Relaxed structures: AlSnS2

Films of AlSnS2 with (11-20) faces were cut to different thicknesses. Each has the bulk's composition, and bare surfaces. Indices refer to the conventional cell of the ordered crystal (R-3m). The in-plane lattice was held at the bulk's, and all atoms relaxed.

The (11-20) surface of AlSnS2 (R-3m), 3.5 Å film, relaxed in r2SCAN:
8
Lattice="8.3454 -0.0033 0 -1.4439 5.8415 0 0 0 14.7261" pbc="T T F"
S 6.747 1.137 6.236
S 0.155 4.701 6.236
Sn 4.173 -0.002 6.795
Al 0 0 7.356
Al -0.722 2.921 7.37
Sn 3.451 2.919 7.931
S 0.877 1.781 8.49
S 6.025 4.058 8.49

The (11-20) surface of AlSnS2 (R-3m), 3.5 Å film, relaxed in PBEsol:
8
Lattice="8.3074 0.0002 0 -1.435 5.8053 0 0 0 14.7261" pbc="T T F"
S 6.695 1.13 6.236
S 0.178 4.676 6.236
Sn 4.154 0 6.823
Al 0 0 7.354
Al -0.717 2.903 7.372
Sn 3.436 2.903 7.903
S 0.895 1.773 8.49
S 5.977 4.032 8.49

The (11-20) surface of AlSnS2 (R-3m), 5.2 Å film, relaxed in r2SCAN:
12
Lattice="8.3454 -0.0033 0 -1.4439 5.8415 0 0 0 16.4521" pbc="T T F"
S 6.878 0.857 6.318
S 0.023 4.981 6.318
Sn 4.173 -0.002 6.679
Al -0.722 2.921 6.765
Al 0 0 8.226
S 0.894 2.137 8.226
Sn 3.451 2.919 8.226
S 6.007 3.701 8.226
Al -0.722 2.921 9.687
Sn 4.173 -0.002 9.773
S 6.878 0.857 10.134
S 0.023 4.981 10.134

The (11-20) surface of AlSnS2 (R-3m), 5.2 Å film, relaxed in PBEsol:
12
Lattice="8.3074 0.0002 0 -1.435 5.8053 0 0 0 16.4521" pbc="T T F"
S 6.845 0.829 6.327
S 0.027 4.977 6.327
Sn 4.154 0 6.699
Al -0.717 2.903 6.765
Al 0 0 8.226
S 0.904 2.133 8.226
Sn 3.436 2.903 8.226
S 5.968 3.672 8.226
Al -0.717 2.903 9.687
Sn 4.154 0 9.753
S 6.845 0.829 10.125
S 0.027 4.977 10.125

The (11-20) surface of AlSnS2 (R-3m), 6.9 Å film, relaxed in r2SCAN:
16
Lattice="8.3454 -0.0033 0 -1.4439 5.8415 0 0 0 18.1782" pbc="T T F"
S 6.679 1.1 5.938
S 0.222 4.738 5.938
Al 0 0 6.981
Al -0.722 2.921 6.962
Sn 4.173 -0.002 7.066
Sn 3.451 2.919 7.94
S 0.916 1.805 8.043
S 5.985 4.033 8.043
S 6.707 1.113 10.135
S 0.194 4.726 10.135
Sn 4.173 -0.002 10.238
Sn 3.451 2.919 11.112
Al 0 0 11.217
Al -0.722 2.921 11.198
S 0.944 1.818 12.24
S 5.957 4.021 12.24

The (11-20) surface of AlSnS2 (R-3m), 6.9 Å film, relaxed in PBEsol:
16
Lattice="8.3074 0.0002 0 -1.435 5.8053 0 0 0 18.1782" pbc="T T F"
S 6.646 1.092 6.038
S 0.227 4.713 6.038
Al 0 0 7.114
Sn 4.154 0 7.102
Al -0.717 2.903 7.081
Sn 3.436 2.903 7.963
S 0.937 1.803 8.169
S 5.935 4.002 8.169
S 6.653 1.1 10.009
S 0.22 4.706 10.009
Sn 4.154 0 10.215
Al 0 0 11.097
Al -0.717 2.903 11.064
Sn 3.436 2.903 11.076
S 0.944 1.811 12.14
S 5.928 3.995 12.14

The (11-20) surface of AlSnS2 (R-3m), 8.6 Å film, relaxed in r2SCAN:
20
Lattice="8.3454 -0.0033 0 -1.4439 5.8415 0 0 0 19.9042" pbc="T T F"
S 6.875 0.859 6.282
S 0.026 4.979 6.282
Al -0.722 2.921 6.812
Sn 4.173 -0.002 6.881
Al 0 0 8.024
S 0.863 2.179 8.256
Sn 3.451 2.919 8.341
S 6.039 3.659 8.256
Sn 4.173 -0.002 9.952
S 6.857 0.692 9.952
Al -0.722 2.921 9.952
S 0.044 5.146 9.952
S 0.863 2.179 11.648
Sn 3.451 2.919 11.563
S 6.039 3.659 11.648
Al 0 0 11.88
Sn 4.173 -0.002 13.023
Al -0.722 2.921 13.092
S 6.875 0.859 13.622
S 0.026 4.979 13.622

The (11-20) surface of AlSnS2 (R-3m), 8.6 Å film, relaxed in PBEsol:
20
Lattice="8.3074 0.0002 0 -1.435 5.8053 0 0 0 19.9042" pbc="T T F"
S 6.834 0.832 6.298
S 0.038 4.974 6.298
Al -0.717 2.903 6.818
Sn 4.154 0 6.923
Al 0 0 8.048
S 0.869 2.172 8.268
S 6.003 3.633 8.268
Sn 3.436 2.903 8.354
Sn 4.154 0 9.952
S 6.824 0.681 9.952
Al -0.717 2.903 9.952
S 0.049 5.125 9.952
S 0.869 2.172 11.636
Sn 3.436 2.903 11.551
S 6.003 3.633 11.636
Al 0 0 11.856
Sn 4.154 0 12.982
Al -0.717 2.903 13.086
S 6.834 0.832 13.606
S 0.038 4.974 13.606
